Computed properties of B4P2AsSb (P3m1)

B4P2AsSb was derived from Al4P2AsSb (P3m1; itself made from AlP by substitution) by replacing Al by B.

Method
We optimised the atoms and lattice with plane-wave r2SCAN in VASP, keeping the symmetry. We then ran the hybrid HSE06 (PySCF) on the result. For comparison we relaxed it with PBEsol (VASP).

Computing times, on virtual CPUs of a shared AMD EPYC server
Method | k-points | One run
r2SCAN (VASP) | 8×8×2 | not given
PBEsol (VASP) | 8×8×2 | not given
HSE06 (PySCF) | 4×4×1 | 5.5 min on 1 CPU
RPA@r2SCAN (VASP) | n/a | not given
One run is the wall time to compute the 8-atom cell from scratch, at fixed geometry with those k-points, plus any analysis of its bands, orbitals and charges, which differs between methods. The RPA's time for a cell covers about twenty starts of its program, on the primitive cell and several k-meshes, which count as one run.

Spin-orbit coupling is left out of the properties listed below, though the crystal holds Sb. The formation energy's elemental references include orthorhombic P.

Properties
Property | Method and value
Band gap (eV) | r2SCAN gives 0.22, HSE06 gives 0.80, PBEsol gives 0.00
Formation energy (eV/atom) | r2SCAN gives −0.054, PBEsol gives −0.005
Volume per atom (Å³) | r2SCAN gives 13.74, PBEsol gives 13.60
Bulk modulus (GPa) | r2SCAN gives 141, PBEsol gives 140

Stability
At 0 K, PBEsol finds no imaginary vibration at the zone centre. The RPA's numerical error is about 5 meV per atom in a crystal with a clear gap and 15 in one without, or at times three times that, so it doesn't resolve smaller differences. In RPA@r2SCAN (VASP), at the r2SCAN geometry, this crystal's formation energy from the elements is −0.109 eV/atom.

Structure
data_B4P2AsSb
_symmetry_space_group_name_H-M 'P3m1'
_symmetry_Int_Tables_number 156
_cell_length_a 3.368
_cell_length_b 3.368
_cell_length_c 11.189
_cell_angle_alpha 90
_cell_angle_beta 90
_cell_angle_gamma 120
loop_
_atom_site_label
_atom_site_fract_x
_atom_site_fract_y
_atom_site_fract_z
B1 0.3333 0.6667 0.9797
B2 0.6667 0.3333 0.2654
B3 0.3333 0.6667 0.5122
B4 0.6667 0.3333 0.7463
P1 0.3333 0.6667 0.6885
P2 0.6667 0.3333 0.9246
As1 0.6667 0.3333 0.4481
Sb1 0.3333 0.6667 0.1852